Relaxed structures: Sn2PtS4Se2

Biaxial strain was applied to Sn2PtS4Se2 in the (100) plane. Positive strain is tensile. Indices refer to the conventional cell of the ordered crystal (C2/m). The atoms and the rest of the lattice relaxed, so that the only stress is the imposed one.

Sn2PtS4Se2 (C2/m), relaxed in rev-vdW-DF2 (CP2K):
{"group": "C2/m", "cell": {"a": 12.795, "b": 3.763, "c": 8.815, "beta": 102.79}, "sites": [["Pt", "2a", 0, 0, 0], ["S", "4i", 0.0251, 0, 0.2782], ["S", "4i", 0.1799, 0.5, 0.6286], ["Se", "4i", 0.1369, 0.5, 0.0136], ["Sn", "4i", 0.171, 0.5, 0.3316]]}

Sn2PtS4Se2 (C2/m), -1% biaxial strain in the (100) plane, relaxed in r2SCAN+D3(BJ) (our DFT code):
{"group": "C2/m", "cell": {"a": 13.214, "b": 3.647, "c": 8.759, "beta": 104.92}, "sites": [["Pt", "2a", 0, 0, 0], ["S", "4i", 0.0297, 0, 0.2808], ["S", "4i", 0.1866, 0.5, 0.6283], ["Se", "4i", 0.1331, 0.5, 0.0174], ["Sn", "4i", 0.1705, 0.5, 0.3331]]}

Sn2PtS4Se2 (C2/m), -1% biaxial strain in the (100) plane, relaxed in rVV10 (our DFT code):
{"group": "C2/m", "cell": {"a": 13.015, "b": 3.74, "c": 8.792, "beta": 102.53}, "sites": [["Pt", "2a", 0, 0, 0], ["S", "4i", 0.0273, 0, 0.282], ["S", "4i", 0.1816, 0.5, 0.6301], ["Se", "4i", 0.1371, 0.5, 0.013], ["Sn", "4i", 0.1715, 0.5, 0.3326]]}

Sn2PtS4Se2 (C2/m), -1% biaxial strain in the (100) plane, relaxed in rev-vdW-DF2 (CP2K):
{"group": "C2/m", "cell": {"a": 12.951, "b": 3.725, "c": 8.726, "beta": 102.34}, "sites": [["Pt", "2a", 0, 0, 0], ["S", "4i", 0.0258, 0, 0.2812], ["S", "4i", 0.1816, 0.5, 0.6319], ["Se", "4i", 0.1359, 0.5, 0.0114], ["Sn", "4i", 0.1705, 0.5, 0.3317]]}

Sn2PtS4Se2 (C2/m), -0.5% biaxial strain in the (100) plane, relaxed in r2SCAN+D3(BJ) (our DFT code):
{"group": "C2/m", "cell": {"a": 13.141, "b": 3.666, "c": 8.803, "beta": 105.16}, "sites": [["Pt", "2a", 0, 0, 0], ["S", "4i", 0.0292, 0, 0.2793], ["S", "4i", 0.1858, 0.5, 0.6268], ["Se", "4i", 0.1336, 0.5, 0.0188], ["Sn", "4i", 0.1706, 0.5, 0.3331]]}

Sn2PtS4Se2 (C2/m), -0.5% biaxial strain in the (100) plane, relaxed in rVV10 (our DFT code):
{"group": "C2/m", "cell": {"a": 12.936, "b": 3.759, "c": 8.836, "beta": 102.75}, "sites": [["Pt", "2a", 0, 0, 0], ["S", "4i", 0.0269, 0, 0.2805], ["S", "4i", 0.1808, 0.5, 0.6285], ["Se", "4i", 0.1377, 0.5, 0.0141], ["Sn", "4i", 0.1716, 0.5, 0.3326]]}

Sn2PtS4Se2 (C2/m), -0.5% biaxial strain in the (100) plane, relaxed in rev-vdW-DF2 (CP2K):
{"group": "C2/m", "cell": {"a": 12.874, "b": 3.744, "c": 8.77, "beta": 102.56}, "sites": [["Pt", "2a", 0, 0, 0], ["S", "4i", 0.0255, 0, 0.2797], ["S", "4i", 0.1808, 0.5, 0.6303], ["Se", "4i", 0.1364, 0.5, 0.0124], ["Sn", "4i", 0.1708, 0.5, 0.3316]]}

Sn2PtS4Se2 (C2/m), +0.5% biaxial strain in the (100) plane, relaxed in r2SCAN+D3(BJ) (our DFT code):
{"group": "C2/m", "cell": {"a": 12.989, "b": 3.702, "c": 8.893, "beta": 105.66}, "sites": [["Pt", "2a", 0, 0, 0], ["S", "4i", 0.028, 0, 0.2764], ["S", "4i", 0.1843, 0.5, 0.6236], ["Se", "4i", 0.1346, 0.5, 0.0216], ["Sn", "4i", 0.1706, 0.5, 0.3333]]}

Sn2PtS4Se2 (C2/m), +0.5% biaxial strain in the (100) plane, relaxed in rVV10 (our DFT code):
{"group": "C2/m", "cell": {"a": 12.777, "b": 3.797, "c": 8.925, "beta": 103.23}, "sites": [["Pt", "2a", 0, 0, 0], ["S", "4i", 0.026, 0, 0.2775], ["S", "4i", 0.179, 0.5, 0.6253], ["Se", "4i", 0.1388, 0.5, 0.0165], ["Sn", "4i", 0.1719, 0.5, 0.3327]]}

Sn2PtS4Se2 (C2/m), +0.5% biaxial strain in the (100) plane, relaxed in rev-vdW-DF2 (CP2K):
{"group": "C2/m", "cell": {"a": 12.719, "b": 3.781, "c": 8.858, "beta": 103.02}, "sites": [["Pt", "2a", 0, 0, 0], ["S", "4i", 0.0247, 0, 0.2768], ["S", "4i", 0.179, 0.5, 0.627], ["Se", "4i", 0.1374, 0.5, 0.0147], ["Sn", "4i", 0.1711, 0.5, 0.3315]]}

Sn2PtS4Se2 (C2/m), +1% biaxial strain in the (100) plane, relaxed in r2SCAN+D3(BJ) (our DFT code):
{"group": "C2/m", "cell": {"a": 12.908, "b": 3.721, "c": 8.937, "beta": 105.92}, "sites": [["Pt", "2a", 0, 0, 0], ["S", "4i", 0.0274, 0, 0.2749], ["S", "4i", 0.1835, 0.5, 0.622], ["Se", "4i", 0.1352, 0.5, 0.0231], ["Sn", "4i", 0.1705, 0.5, 0.3335]]}

Sn2PtS4Se2 (C2/m), +1% biaxial strain in the (100) plane, relaxed in rVV10 (our DFT code):
{"group": "C2/m", "cell": {"a": 12.697, "b": 3.816, "c": 8.969, "beta": 103.48}, "sites": [["Pt", "2a", 0, 0, 0], ["S", "4i", 0.0255, 0, 0.276], ["S", "4i", 0.1781, 0.5, 0.6237], ["Se", "4i", 0.1394, 0.5, 0.0178], ["Sn", "4i", 0.172, 0.5, 0.3327]]}

Sn2PtS4Se2 (C2/m), +1% biaxial strain in the (100) plane, relaxed in rev-vdW-DF2 (CP2K):
{"group": "C2/m", "cell": {"a": 12.64, "b": 3.8, "c": 8.902, "beta": 103.26}, "sites": [["Pt", "2a", 0, 0, 0], ["S", "4i", 0.0242, 0, 0.2753], ["S", "4i", 0.1781, 0.5, 0.6254], ["Se", "4i", 0.138, 0.5, 0.0159], ["Sn", "4i", 0.1713, 0.5, 0.3316]]}

Sn2PtS4Se2 (C2/m), +1% biaxial strain in the (100) plane, other dimensions held, relaxed in r2SCAN+D3(BJ) (our DFT code):
{"group": "C2/m", "cell": {"a": 13.075, "b": 3.721, "c": 8.936, "beta": 105.53}, "sites": [["Pt", "2a", 0, 0, 0], ["S", "4i", 0.0287, 0, 0.2756], ["S", "4i", 0.1855, 0.5, 0.6232], ["Se", "4i", 0.1335, 0.5, 0.022], ["Sn", "4i", 0.1703, 0.5, 0.3333]]}

Sn2PtS4Se2 (C2/m), +1% biaxial strain in the (100) plane, other dimensions held, relaxed in rVV10 (our DFT code):
{"group": "C2/m", "cell": {"a": 12.863, "b": 3.816, "c": 8.969, "beta": 103.11}, "sites": [["Pt", "2a", 0, 0, 0], ["S", "4i", 0.0265, 0, 0.2767], ["S", "4i", 0.1802, 0.5, 0.625], ["Se", "4i", 0.1376, 0.5, 0.017], ["Sn", "4i", 0.1715, 0.5, 0.3327]]}

Sn2PtS4Se2 (C2/m), +1% biaxial strain in the (100) plane, other dimensions held, relaxed in rev-vdW-DF2 (CP2K):
{"group": "C2/m", "cell": {"a": 12.804, "b": 3.8, "c": 8.902, "beta": 102.92}, "sites": [["Pt", "2a", 0, 0, 0], ["S", "4i", 0.0251, 0, 0.2758], ["S", "4i", 0.1802, 0.5, 0.6268], ["Se", "4i", 0.1362, 0.5, 0.0151], ["Sn", "4i", 0.1707, 0.5, 0.3316]]}
